Relaxed structures: Ni2InSb

Films of Ni2InSb with (100) faces were cut to different thicknesses. Each has the bulk's composition, and bare surfaces. Indices refer to the conventional cell of the ordered crystal (Pmn21). The in-plane lattice was held at the bulk's, and all atoms relaxed.

The (100) surface of Ni2InSb (Pmn21), 3.8 Å film, relaxed in PBEsol (VASP):
8
Lattice="6.0979 0 0 0 5.4775 0 0 0 14.8976" pbc="T T F"
Sb 0.026 0 5.799
In 3.044 2.739 6.324
Ni 4.86 1.364 7.435
Ni 4.86 4.114 7.435
Ni 1.238 1.375 7.463
Ni 1.238 4.103 7.463
In 3.054 0 8.574
Sb 6.072 2.739 9.098

The (100) surface of Ni2InSb (Pmn21), 5.7 Å film, relaxed in PBEsol (VASP):
12
Lattice="6.0979 0 0 0 5.4775 0 0 0 16.7953" pbc="T T F"
Sb 0.491 4.891 6.273
Ni 4.493 0.807 6.604
Ni 1.287 1.88 6.639
In 3.472 3.347 6.567
In 2.644 0.565 8.398
Sb 5.631 2.084 8.398
Ni 1.396 3.756 8.398
Ni 4.976 4.609 8.398
Ni 4.493 0.807 10.191
Ni 1.287 1.88 10.157
In 3.472 3.347 10.228
Sb 0.491 4.891 10.522

The (100) surface of Ni2InSb (Pmn21), 7.6 Å film, relaxed in PBEsol (VASP):
16
Lattice="6.0979 0 0 0 5.4775 0 0 0 18.6929" pbc="T T F"
Sb 0.5 5.005 6.286
In 3.466 3.513 6.538
Ni 4.207 0.701 6.59
Ni 1.585 1.762 6.735
Sb 5.636 2.015 8.183
Ni 1.372 3.725 8.353
Ni 5.014 4.652 8.427
In 2.692 0.536 8.644
In 3.406 3.275 10.049
Ni 4.726 0.986 10.34
Ni 1.084 1.913 10.266
Sb 0.462 4.754 10.51
Ni 4.513 4.501 11.958
Ni 1.891 3.44 12.103
In 2.632 0.775 12.155
Sb 5.597 2.266 12.407
